Relaxed structures: YSc4Al2N7

In YSc4Al2N7, a fraction x of the Al atoms was replaced by Ga. Every composition used one cell of 14 atoms with 2 of these sites, and the atoms and the lattice relaxed.

YSc4Al2N7 (Cm), relaxed in PBEsol (VASP):
{"group": "Cm", "cell": {"a": 10.407, "b": 3.151, "c": 9.374, "beta": 95.27}, "sites": [["Al", "2a", 0.1384, 0, 0.5702], ["Al", "2a", 0.4298, 0, 0.7061], ["N", "2a", 0.0058, 0.5, 0.513], ["N", "2a", 0.0668, 0, 0.763], ["N", "2a", 0.1506, 0.5, 0.0785], ["N", "2a", 0.2124, 0, 0.3717], ["N", "2a", 0.2888, 0.5, 0.6422], ["N", "2a", 0.3506, 0, 0.9123], ["N", "2a", 0.4285, 0.5, 0.2237], ["Sc", "2a", 0.0713, 0.5, 0.2966], ["Sc", "2a", 0.2147, 0.5, 0.8412], ["Sc", "2a", 0.2851, 0, 0.1497], ["Sc", "2a", 0.3571, 0.5, 0.4389], ["Y", "2a", 0.0002, 0, 0.9929]]}

YSc4AlGaN7 (Cm), relaxed in r2SCAN (VASP) (doubtful: this method may have relaxed the cell to another structure than the given one):
{"group": "Cm", "cell": {"a": 10.761, "b": 3.227, "c": 9.324, "beta": 93.73}, "sites": [["Al", "2a", 0.1506, 0, 0.5741], ["Ga", "2a", 0.4613, 0, 0.7188], ["N", "2a", 0.0757, 0, 0.7643], ["N", "2a", 0.1525, 0.5, 0.0739], ["N", "2a", 0.2028, 0, 0.3652], ["N", "2a", 0.2494, 0.5, 0.6232], ["N", "2a", 0.3606, 0, 0.8998], ["N", "2a", 0.4234, 0.5, 0.2228], ["N", "2a", 0.4877, 0, 0.5111], ["Sc", "2a", 0.0665, 0.5, 0.3038], ["Sc", "2a", 0.2282, 0.5, 0.8404], ["Sc", "2a", 0.2826, 0, 0.1578], ["Sc", "2a", 0.3522, 0.5, 0.4462], ["Y", "2a", 0.0064, 0, 0.9986]]}

YSc4Ga2N7 (Cm), relaxed in r2SCAN (VASP):
{"group": "Cm", "cell": {"a": 10.799, "b": 3.241, "c": 9.355, "beta": 94.2}, "sites": [["Ga", "2a", 0.1129, 0, 0.5594], ["Ga", "2a", 0.4214, 0, 0.7033], ["N", "2a", 0.0001, 0.5, 0.5076], ["N", "2a", 0.0887, 0, 0.7665], ["N", "2a", 0.1503, 0.5, 0.0801], ["N", "2a", 0.2081, 0, 0.3772], ["N", "2a", 0.3178, 0.5, 0.6561], ["N", "2a", 0.3549, 0, 0.9287], ["N", "2a", 0.4274, 0.5, 0.2248], ["Sc", "2a", 0.0645, 0.5, 0.2902], ["Sc", "2a", 0.2215, 0.5, 0.839], ["Sc", "2a", 0.2843, 0, 0.1425], ["Sc", "2a", 0.3449, 0.5, 0.437], ["Y", "2a", 0.0031, 0, 0.9875]]}
